Computed properties of CaBi2SnO6 (R3)

The starting structure is a calculated one from the Alexandria database (agm004949145).

How was it computed?
The geometry is from r2SCAN (our DFT code, 500 eV cutoff) under symmetry constraints. Values from the hybrid HSE06 (our DFT code) and PBEsol (our DFT code) follow a separate relaxation.

Computing times, on virtual CPUs of a shared AMD EPYC server
Method | k-points | One run
r2SCAN (our DFT code) | 5×5×5 | 56 s on 1 CPU
PBEsol (our DFT code) | 5×5×5 | 29 s on 1 CPU
r2SCAN+D3(BJ)-ATM (our DFT code) | 5×5×5 | 21 s on 1 CPU
SCAN+rVV10 (VASP) | 5×5×5 | not given
HSE06 (our DFT code) | 3×3×3 | 49 s on 1 CPU
HSE12 (our DFT code) | 3×3×3 | 55 s on 1 CPU
One run is the wall time to compute the 10-atom cell from scratch, at fixed geometry with those k-points, plus any analysis of its bands, orbitals and charges, which differs between methods. Semilocal runs correct the energies, forces and stresses of HSE06 (our DFT code) and HSE12 (our DFT code) for a coarse k-mesh, and a single run's time leaves them out.

Spin-orbit coupling is left out of the properties listed below, though the crystal holds Bi. The HSE06 k-mesh is coarse, which can put its gap about 0.05 eV off.

Where are the atoms?
The crystal is trigonal (R3). Its primitive cell in POSCAR format:
CaBi2SnO6
1.0
2.9449 -1.7002 4.9344
0 3.4005 4.9344
-2.9449 -1.7002 4.9344
O Ca Sn Bi
6 1 1 2
Direct
0.64 0.814 0.2103
0.814 0.2103 0.64
0.2103 0.64 0.814
0.1489 0.6717 0.3609
0.6717 0.3609 0.1489
0.3609 0.1489 0.6717
0.0007 0.0007 0.0007
0.4925 0.4925 0.4925
0.7832 0.7832 0.7832
0.2837 0.2837 0.2837

Ca has 6 O at 2.26 to 2.40 Å; Sn has 6 O at 2.05 to 2.13 Å; Bi has 6 O at 2.25 to 2.60 Å.

What does the calculation predict?
Property | r2SCAN | HSE06 | PBEsol
Band gap (eV) | 3.50 | 4.33 | 3.01
Formation energy (eV/atom) | −1.852 | −1.664 | −1.779
Volume per atom (Å³) | 14.82 | 15.03 | 14.64
Mean static permittivity | 34.4 | n/a | 36.2
Bulk modulus (GPa) | n/a | 60 | 93
Harmonic-mean electron mass (m_e) | 0.929 | 0.826 | 1.114

In r2SCAN the gap is indirect; the valence edge is mainly O p.

What is known of its stability?
At 0 K, r2SCAN finds no imaginary vibration at the zone centre.